Relaxed structures: Sc5Ge3

In Sc5Ge3, one Ge atom in 12 was replaced by Na or Ta. All runs used one cell of 32 atoms, in which the atoms and the lattice relaxed.

Sc5Ge3 (P63/mcm), relaxed in GAM (VASP):
{"group": "P6_3/mcm", "cell": {"a": 8.04, "c": 5.772}, "sites": [["Ge", "6g", 0, 0.4003, 0.25], ["Sc", "4d", "1/3", "2/3", 0], ["Sc", "6g", 0, 0.2387, 0.75]]}

Na substituting for Ge in Sc5Ge3 (P63/mcm), 1 in 12, relaxed in r2SCAN (our DFT code):
{"group": "Amm2", "cell": {"a": 11.799, "b": 13.982, "c": 7.948}, "sites": [["Ge", "2a", 0, 0, 0.6103], ["Ge", "4c", 0.2625, 0, 0.3977], ["Ge", "4d", 0, 0.195, 0.1977], ["Ge", "4e", 0.5, 0.1944, 0.1999], ["Ge", "8f", 0.2462, 0.1945, 0.8045], ["Na", "2b", 0.5, 0, 0.5783], ["Sc", "2a", 0, 0, 0.2434], ["Sc", "2b", 0.5, 0, 0.2156], ["Sc", "4c", 0.2395, 0, 0.76], ["Sc", "4d", 0, 0.1223, 0.8799], ["Sc", "4e", 0.5, 0.1262, 0.8824], ["Sc", "8f", 0.1243, 0.1649, 0.5014], ["Sc", "8f", 0.2476, 0.1206, 0.1236], ["Sc", "8f", 0.3712, 0.1786, 0.4998]]}

Na substituting for Ge in Sc5Ge3 (P63/mcm), 1 in 12, relaxed in PBEsol (our DFT code):
{"group": "Amm2", "cell": {"a": 11.642, "b": 13.849, "c": 7.898}, "sites": [["Ge", "2a", 0, 0, 0.6089], ["Ge", "4c", 0.2606, 0, 0.3975], ["Ge", "4d", 0, 0.196, 0.1977], ["Ge", "4e", 0.5, 0.1956, 0.2012], ["Ge", "8f", 0.246, 0.1952, 0.8034], ["Na", "2b", 0.5, 0, 0.5827], ["Sc", "2a", 0, 0, 0.2426], ["Sc", "2b", 0.5, 0, 0.2169], ["Sc", "4c", 0.2391, 0, 0.76], ["Sc", "4d", 0, 0.1218, 0.8798], ["Sc", "4e", 0.5, 0.1261, 0.8852], ["Sc", "8f", 0.1244, 0.1648, 0.5008], ["Sc", "8f", 0.2479, 0.1204, 0.1227], ["Sc", "8f", 0.3708, 0.1782, 0.4996]]}

Na substituting for Ge in Sc5Ge3 (P63/mcm), 1 in 12, relaxed in GAM (VASP):
{"group": "Amm2", "cell": {"a": 11.577, "b": 14.091, "c": 8.079}, "sites": [["Ge", "2a", 0, 0, 0.6022], ["Ge", "4c", 0.2542, 0, 0.401], ["Ge", "4d", 0, 0.2002, 0.2], ["Ge", "4e", 0.5, 0.1995, 0.2036], ["Ge", "8f", 0.2451, 0.1994, 0.7998], ["Na", "2b", 0.5, 0, 0.5872], ["Sc", "2a", 0, 0, 0.2401], ["Sc", "2b", 0.5, 0, 0.2213], ["Sc", "4c", 0.2409, 0, 0.7635], ["Sc", "4d", 0, 0.1202, 0.8806], ["Sc", "4e", 0.5, 0.1245, 0.8864], ["Sc", "8f", 0.1243, 0.1649, 0.5001], ["Sc", "8f", 0.2495, 0.12, 0.1202], ["Sc", "8f", 0.3716, 0.175, 0.4997]]}

Na substituting for Ge in Sc5Ge3 (P63/mcm), 1 in 12, relaxed in r2SCAN+D3(BJ) (our DFT code):
{"group": "Amm2", "cell": {"a": 11.706, "b": 13.9, "c": 7.908}, "sites": [["Ge", "2a", 0, 0, 0.6101], ["Ge", "4c", 0.2624, 0, 0.3979], ["Ge", "4d", 0, 0.1953, 0.1978], ["Ge", "4e", 0.5, 0.1945, 0.2], ["Ge", "8f", 0.2462, 0.1947, 0.8044], ["Na", "2b", 0.5, 0, 0.5774], ["Sc", "2a", 0, 0, 0.243], ["Sc", "2b", 0.5, 0, 0.2152], ["Sc", "4c", 0.24, 0, 0.7607], ["Sc", "4d", 0, 0.122, 0.8801], ["Sc", "4e", 0.5, 0.1257, 0.8821], ["Sc", "8f", 0.1243, 0.1648, 0.5013], ["Sc", "8f", 0.2477, 0.1205, 0.1235], ["Sc", "8f", 0.3712, 0.1783, 0.5001]]}

Na substituting for Ge in Sc5Ge3 (P63/mcm), 1 in 12, relaxed in HSE06 (our DFT code):
{"group": "Amm2", "cell": {"a": 11.786, "b": 13.984, "c": 7.944}, "sites": [["Ge", "2a", 0, 0, 0.6097], ["Ge", "4c", 0.2616, 0, 0.3977], ["Ge", "4d", 0, 0.1953, 0.1978], ["Ge", "4e", 0.5, 0.1946, 0.2], ["Ge", "8f", 0.2462, 0.1949, 0.8041], ["Na", "2b", 0.5, 0, 0.5816], ["Sc", "2a", 0, 0, 0.2427], ["Sc", "2b", 0.5, 0, 0.2169], ["Sc", "4c", 0.2385, 0, 0.7608], ["Sc", "4d", 0, 0.122, 0.8801], ["Sc", "4e", 0.5, 0.1265, 0.8832], ["Sc", "8f", 0.1242, 0.1649, 0.5012], ["Sc", "8f", 0.2477, 0.1204, 0.1228], ["Sc", "8f", 0.3718, 0.1783, 0.4995]]}

Ta substituting for Ge in Sc5Ge3 (P63/mcm), 1 in 12, relaxed in r2SCAN (our DFT code):
{"group": "Amm2", "cell": {"a": 11.807, "b": 13.902, "c": 7.908}, "sites": [["Ge", "2a", 0, 0, 0.609], ["Ge", "4c", 0.2702, 0, 0.4041], ["Ge", "4d", 0, 0.1963, 0.2003], ["Ge", "4e", 0.5, 0.1943, 0.1895], ["Ge", "8f", 0.2435, 0.1968, 0.8063], ["Sc", "2a", 0, 0, 0.2424], ["Sc", "2b", 0.5, 0, 0.2304], ["Sc", "4c", 0.2574, 0, 0.7623], ["Sc", "4d", 0, 0.121, 0.8818], ["Sc", "4e", 0.5, 0.1175, 0.8611], ["Sc", "8f", 0.1244, 0.1641, 0.503], ["Sc", "8f", 0.2514, 0.1214, 0.1246], ["Sc", "8f", 0.3755, 0.1745, 0.5009], ["Ta", "2b", 0.5, 0, 0.5805]]}

Ta substituting for Ge in Sc5Ge3 (P63/mcm), 1 in 12, relaxed in PBEsol (our DFT code):
{"group": "Amm2", "cell": {"a": 11.625, "b": 13.783, "c": 7.854}, "sites": [["Ge", "2a", 0, 0, 0.6084], ["Ge", "4c", 0.2689, 0, 0.4046], ["Ge", "4d", 0, 0.1972, 0.2001], ["Ge", "4e", 0.5, 0.1948, 0.1908], ["Ge", "8f", 0.244, 0.1973, 0.8056], ["Sc", "2a", 0, 0, 0.2423], ["Sc", "2b", 0.5, 0, 0.2307], ["Sc", "4c", 0.2556, 0, 0.7624], ["Sc", "4d", 0, 0.1207, 0.8818], ["Sc", "4e", 0.5, 0.1177, 0.8624], ["Sc", "8f", 0.1243, 0.164, 0.5023], ["Sc", "8f", 0.2511, 0.1214, 0.1242], ["Sc", "8f", 0.3751, 0.1738, 0.5011], ["Ta", "2b", 0.5, 0, 0.5813]]}

Ta substituting for Ge in Sc5Ge3 (P63/mcm), 1 in 12, relaxed in GAM (VASP):
{"group": "Amm2", "cell": {"a": 11.51, "b": 14.088, "c": 8.038}, "sites": [["Ge", "2a", 0, 0, 0.6048], ["Ge", "4c", 0.2663, 0, 0.4066], ["Ge", "4d", 0, 0.2016, 0.2013], ["Ge", "4e", 0.5, 0.1975, 0.1974], ["Ge", "8f", 0.2441, 0.2001, 0.802], ["Sc", "2a", 0, 0, 0.2426], ["Sc", "2b", 0.5, 0, 0.2231], ["Sc", "4c", 0.2548, 0, 0.7641], ["Sc", "4d", 0, 0.1198, 0.8831], ["Sc", "4e", 0.5, 0.1192, 0.8695], ["Sc", "8f", 0.1244, 0.1634, 0.5008], ["Sc", "8f", 0.2498, 0.1208, 0.1225], ["Sc", "8f", 0.374, 0.1734, 0.5012], ["Ta", "2b", 0.5, 0, 0.5796]]}

Ta substituting for Ge in Sc5Ge3 (P63/mcm), 1 in 12, relaxed in r2SCAN+D3(BJ) (our DFT code):
{"group": "Amm2", "cell": {"a": 11.706, "b": 13.829, "c": 7.869}, "sites": [["Ge", "2a", 0, 0, 0.6091], ["Ge", "4c", 0.2696, 0, 0.4042], ["Ge", "4d", 0, 0.1964, 0.2001], ["Ge", "4e", 0.5, 0.1943, 0.1898], ["Ge", "8f", 0.2436, 0.1968, 0.8061], ["Sc", "2a", 0, 0, 0.2424], ["Sc", "2b", 0.5, 0, 0.2298], ["Sc", "4c", 0.2566, 0, 0.7629], ["Sc", "4d", 0, 0.1208, 0.882], ["Sc", "4e", 0.5, 0.1175, 0.8615], ["Sc", "8f", 0.1243, 0.164, 0.5028], ["Sc", "8f", 0.2512, 0.1213, 0.1244], ["Sc", "8f", 0.3754, 0.1745, 0.5009], ["Ta", "2b", 0.5, 0, 0.5806]]}

Ta substituting for Ge in Sc5Ge3 (P63/mcm), 1 in 12, relaxed in HSE06 (our DFT code):
{"group": "Amm2", "cell": {"a": 11.81, "b": 13.921, "c": 7.899}, "sites": [["Ge", "2a", 0, 0, 0.608], ["Ge", "4c", 0.2706, 0, 0.4052], ["Ge", "4d", 0, 0.1967, 0.2013], ["Ge", "4e", 0.5, 0.194, 0.1903], ["Ge", "8f", 0.2428, 0.1974, 0.8062], ["Sc", "2a", 0, 0, 0.241], ["Sc", "2b", 0.5, 0, 0.228], ["Sc", "4c", 0.2598, 0, 0.7634], ["Sc", "4d", 0, 0.1203, 0.8825], ["Sc", "4e", 0.5, 0.1168, 0.8602], ["Sc", "8f", 0.1245, 0.1639, 0.5034], ["Sc", "8f", 0.2518, 0.1206, 0.1241], ["Sc", "8f", 0.3757, 0.1755, 0.5014], ["Ta", "2b", 0.5, 0, 0.5773]]}
